Relaxed structures: NaAuPbTe2

One point defect at a time was put into NaAuPbTe2: Na vacancy; Te vacancy; Pb interstitial. The perfect cell has 30 atoms. Its lattice was held, and the atoms relaxed.

NaAuPbTe2 (P-1), relaxed in r2SCAN:
{"group": "P-1", "cell": {"a": 4.986, "b": 7.941, "c": 8.337, "alpha": 79.53, "beta": 90.0, "gamma": 90.0}, "sites": [["Au", "1a", 0, 0, 0], ["Au", "1b", 0, 0, 0.5], ["Na", "2i", 0.491, 0.0001, 0.25], ["Pb", "2i", 0.1671, 0.5001, 0.7501], ["Te", "2i", 0.2748, 0.2818, 0.4536], ["Te", "2i", 0.275, 0.7183, 0.0466]]}

NaAuPbTe2 (P-1), relaxed in PBEsol:
{"group": "P-1", "cell": {"a": 4.862, "b": 7.811, "c": 8.341, "alpha": 79.57, "beta": 90.0, "gamma": 90.0}, "sites": [["Au", "1a", 0, 0, 0], ["Au", "1b", 0, 0, 0.5], ["Na", "2i", 0.4914, 0.0002, 0.25], ["Pb", "2i", 0.1743, 0.5003, 0.7501], ["Te", "2i", 0.2805, 0.2854, 0.455], ["Te", "2i", 0.2808, 0.7147, 0.0455]]}

A neutral Na vacancy in NaAuPbTe2 (P-1), 30-atom cell, relaxed in r2SCAN:
29
Lattice="7.9406 -4.9861 0.0136 -1.5291 4.9861 8.196 -7.9406 -9.9721 -0.0136" pbc="T T T"
Te 2.136 -1.396 0.323
Te 2.157 -11.331 0.389
Te 2.187 -6.334 0.377
Na -0.411 -7.41 2.005
Pb -4.304 -4.148 1.995
Na -0.358 -12.447 2.079
Pb -4.375 -9.314 2.075
Pb 3.582 -4.125 2.065
Na -0.373 -2.395 2.061
Te -2.954 -6.357 3.702
Te -2.93 -1.334 3.735
Te 5.052 -1.409 3.783
Au -0.756 -9.959 4.112
Au -0.791 -4.985 4.106
Au -0.751 0.019 4.125
Te -6.49 -8.639 4.445
Te 1.394 -8.557 4.454
Te 1.388 -3.63 4.503
Na -1.158 -7.524 6.142
Pb -5.212 -5.826 6.087
Pb 2.831 -5.808 6.19
Na -1.154 -2.513 6.165
Pb 2.898 -0.838 6.174
Te -3.697 -8.576 7.826
Te -3.736 -3.656 7.807
Te -3.681 1.376 7.827
Au -1.541 -9.97 8.176
Au -1.543 -4.989 8.174
Au -1.495 0.042 8.185

A neutral Na vacancy in NaAuPbTe2 (P-1), 30-atom cell, relaxed in PBEsol:
29
Lattice="7.811 -4.8622 0.0038 -1.5143 4.8622 8.2029 -7.811 -9.7243 -0.0038" pbc="T T T"
Te 2.102 -1.406 0.295
Te 2.16 -11.088 0.399
Te 2.203 -6.208 0.361
Na -0.407 -7.201 1.985
Pb -4.214 -4.013 2.004
Na -0.361 -12.153 2.061
Pb -4.307 -9.071 2.079
Pb 3.514 -3.974 2.06
Na -0.377 -2.321 2.103
Te -2.94 -6.242 3.718
Te 4.959 -1.415 3.805
Te -2.946 -1.323 3.759
Au -0.727 -9.711 4.093
Au -0.787 -4.868 4.134
Au -0.792 0.047 4.161
Te 1.41 -8.3 4.418
Te -6.386 -8.397 4.451
Te 1.39 -3.521 4.51
Pb -5.149 -5.722 6.071
Na -1.128 -7.352 6.153
Pb 2.789 -5.699 6.219
Na -1.154 -2.443 6.177
Pb 2.83 -0.846 6.167
Te -3.691 -8.321 7.832
Te -3.719 -3.564 7.828
Te -3.618 1.395 7.831
Au -1.52 -4.876 8.184
Au 6.252 -0.017 8.174
Au -1.427 0.083 8.169

A neutral Te vacancy in NaAuPbTe2 (P-1), 30-atom cell, relaxed in r2SCAN:
29
Lattice="7.9406 -4.9861 0.0136 -1.5291 4.9861 8.196 -7.9406 -9.9721 -0.0136" pbc="T T T"
Au -0.084 -4.995 0.169
Te 2.055 -1.406 0.348
Te 2.185 -11.336 0.379
Te 2.106 -6.371 0.404
Na -0.567 -12.469 1.948
Pb 3.667 -4.145 2.012
Na -0.478 -7.525 2.068
Pb -4.475 -4.158 2.062
Na -0.421 -2.416 2.138
Pb -4.952 -9.231 2.364
Te -2.969 -6.331 3.719
Te 4.835 -1.325 3.711
Te -2.156 -0.5 3.974
Au 0.611 0.142 3.967
Au -0.771 -5.002 4.086
Au -0.894 -10.032 4.169
Te 1.281 -8.664 4.521
Te 1.46 -3.729 4.469
Pb 2.56 -0.853 5.886
Na -1.326 2.047 5.956
Na -1.166 -2.613 6.136
Na -1.193 -7.489 6.161
Pb -5.102 -5.804 6.185
Pb 3.073 -5.806 6.152
Te -3.807 -8.657 7.654
Te -3.728 -3.671 7.808
Te -3.761 1.4 7.927
Au 6.284 -0.086 8.065
Au -1.52 -4.996 8.156

A neutral Te vacancy in NaAuPbTe2 (P-1), 30-atom cell, relaxed in PBEsol:
29
Lattice="7.811 -4.8622 0.0038 -1.5143 4.8622 8.2029 -7.811 -9.7243 -0.0038" pbc="T T T"
Au -0.117 -4.875 0.122
Te 2.198 -11.053 0.37
Te 2.075 -6.228 0.359
Te 2.085 -1.377 0.373
Na -0.534 -12.185 1.979
Pb 3.567 -4.011 1.992
Na -0.454 -7.342 2.077
Pb -4.39 -3.987 2.061
Na -0.445 -2.373 2.127
Pb -4.868 -8.942 2.402
Te -2.972 -6.207 3.721
Te 4.743 -1.304 3.716
Te -2.157 -0.478 3.984
Au 0.567 0.105 3.958
Au -0.767 -4.908 4.071
Au -0.872 -9.763 4.196
Te 1.451 -3.635 4.44
Te 1.302 -8.404 4.529
Pb 2.509 -0.845 5.882
Na -1.235 2.027 5.973
Pb 3.025 -5.714 6.14
Na -1.189 -2.568 6.121
Na -1.181 -7.294 6.181
Pb -5.025 -5.7 6.198
Te -3.768 -8.442 7.679
Te -3.73 -3.578 7.873
Te -3.75 1.423 7.894
Au 6.18 -0.118 8.075
Au -1.504 -4.866 8.185

A neutral Pb interstitial in NaAuPbTe2 (P-1), 30-atom cell, relaxed in r2SCAN:
31
Lattice="7.9406 -4.9861 0.0136 -1.5291 4.9861 8.196 -7.9406 -9.9721 -0.0136" pbc="T T T"
Te 2.098 -11.435 0.439
Te 1.988 -6.32 0.466
Au -0.118 -0.049 0.458
Te 2.153 -1.275 0.89
Pb -4.455 -4.031 1.919
Pb 3.571 -4.208 2.006
Na -0.311 -2.913 2.028
Na -0.421 -12.366 2.127
Pb -4.199 -8.964 2.147
Na -0.519 -7.254 2.085
Te -2.885 -1.491 3.599
Au -0.571 -0.26 3.652
Te -2.885 -11.22 3.771
Te -2.996 -6.167 3.822
Au -0.715 -9.822 4.102
Au -0.758 -4.979 4.352
Te 1.55 1.063 4.372
Te 1.371 -8.308 4.45
Te 1.444 -3.637 4.615
Na 5.223 -3.892 5.221
Pb -5.106 -5.494 6.052
Na -1.111 -2.327 6.1
Pb -0.139 3.022 6.143
Na -1.269 -7.624 6.238
Pb 2.651 -5.895 6.361
Pb 2.835 -1.144 6.522
Au -0.784 0.707 7.407
Te -3.568 -3.477 7.778
Te -3.737 -8.661 7.899
Te -3.761 1.226 8.012
Au -1.485 -4.951 8.167

A neutral Pb interstitial in NaAuPbTe2 (P-1), 30-atom cell, relaxed in PBEsol:
31
Lattice="7.811 -4.8622 0.0038 -1.5143 4.8622 8.2029 -7.811 -9.7243 -0.0038" pbc="T T T"
Te 2.111 -11.194 0.347
Te 1.983 -6.185 0.462
Au -0.214 -0.054 0.54
Te 2.071 -1.251 0.963
Pb -4.363 -3.943 1.895
Pb 3.514 -4.068 2.029
Na -0.421 -11.954 2.116
Na -0.511 -7.106 2.051
Na -0.317 -2.998 2.088
Pb -4.169 -8.647 2.181
Au -0.547 -0.268 3.516
Te -2.848 -1.528 3.583
Te -2.924 -10.911 3.812
Te -2.907 -6.016 3.847
Au -0.716 -9.574 4.094
Te 1.406 -8.109 4.383
Te 1.462 1.136 4.397
Au -0.646 -4.928 4.468
Te 1.498 -3.489 4.613
Na 5.188 -3.827 5.175
Pb -5.043 -5.453 6.046
Na -1.1 -2.253 6.098
Pb -0.247 3.038 6.238
Na -1.233 -7.533 6.26
Pb 2.675 -5.786 6.306
Pb 2.776 -1.059 6.499
Au -0.843 0.694 7.504
Te -3.586 -3.434 7.803
Te -3.737 -8.339 7.922
Te -3.675 1.243 7.98
Au -1.433 -4.816 8.084
